Trigonal CuScAsCl from first principles

This crystal was modelled from CuGaAsCl (R3m; itself made from CdS by substitution) by replacing Ga by Sc.

How was it computed?
The geometry is from PBE+D3(BJ) (VASP, 500 eV cutoff) under symmetry constraints. Single-point runs followed with r2SCAN+D3(BJ) (our DFT code).

Computing times, on virtual CPUs of a shared Intel Xeon (Granite Rapids) server
Method | k-points | One run
PBE+D3(BJ) (VASP) | 10×10×10 | not given
r2SCAN+D3(BJ) (our DFT code) | 10×10×10 | 5.2 min on 2 CPUs
One run is the wall time to compute the 4-atom cell from scratch, at fixed geometry with those k-points, plus any analysis of its bands, orbitals and charges, which differs between methods.

The density of states is a broadened average over interpolated bands, and can be 20% or more from the value at the Fermi level itself. In a related crystal, the density of states at E_F still moved on a denser k-mesh. The Fermi velocity is from interpolated bands, which at times puts it 10 to 20% too low. The spins were started parallel, and another order may lie lower.

Where are the atoms?
The crystal is trigonal, R3m (No. 160, hexagonal axes), with a = 3.838 Å, c = 20.816 Å. Its sites are Cl 3a (0, 0, 0.3711); Cu 3a (0, 0, 0.5534); Sc 3a (0, 0, 0.9749); As 3a (0, 0, 0.8506).

What does the calculation predict?
Property | PBE+D3(BJ) | r2SCAN+D3(BJ)
Formation energy (eV/atom) | −0.667 | n/a
Spin moment per atom (μB) | 0.14 | 0.15
Volume per atom (Å³) | 22.13 | n/a
Density of states at E_F (states/eV per atom) | 0.67 | 0.47
Mean Fermi velocity (10⁵ m/s) | 2.9 | 3.8

It has no band gap in PBE+D3(BJ).